Relaxed structures: SrHfPt2Bi2

In SrHfPt2Bi2, a fraction x of the Sr atoms was replaced by Ba. Every composition used one cell of 12 atoms with 2 of these sites, and the atoms and the lattice relaxed.

SrHfPt2Bi2 (R3m), relaxed in PBEsol (VASP):
{"group": "R3m", "cell": {"a": 4.651, "c": 24.207}, "sites": [["Bi", "3a", 0, 0, 0.5011], ["Bi", "3a", 0, 0, 0.9939], ["Hf", "3a", 0, 0, 0.2492], ["Pt", "3a", 0, 0, 0.1433], ["Pt", "3a", 0, 0, 0.6149], ["Sr", "3a", 0, 0, 0.7475]]}

BaHfPt2Bi2 (R3m), relaxed in PBEsol (VASP):
{"group": "R3m", "cell": {"a": 4.643, "c": 25.99}, "sites": [["Ba", "3a", 0, 0, 0.2537], ["Bi", "3a", 0, 0, 0.013], ["Bi", "3a", 0, 0, 0.4947], ["Hf", "3a", 0, 0, 0.7513], ["Pt", "3a", 0, 0, 0.3882], ["Pt", "3a", 0, 0, 0.8491]]}
